Relaxed structures: NiFe

In NiFe, every Fe atom was replaced by Ti, Mn or Ru. Each began in the structure of NiFe, and the atoms and the lattice relaxed within its symmetry.

NiRu (Pm-3m), held on the lattice of NiFe, spin-polarized, relaxed in PBEsol (VASP):
{"group": "Pm-3m", "cell": {"a": 2.808}, "sites": [["Ni", "1b", 0.5, 0.5, 0.5], ["Ru", "1a", 0, 0, 0]]}

NiRu (Pm-3m), held on the lattice of NiFe, spin-polarized, relaxed in LDA (GPAW):
{"group": "Pm-3m", "cell": {"a": 2.771}, "sites": [["Ni", "1b", 0.5, 0.5, 0.5], ["Ru", "1a", 0, 0, 0]]}

NiRu (Pm-3m), held on the lattice of NiFe, spin-polarized, relaxed in r2SCAN (VASP):
{"group": "Pm-3m", "cell": {"a": 2.84}, "sites": [["Ni", "1b", 0.5, 0.5, 0.5], ["Ru", "1a", 0, 0, 0]]}
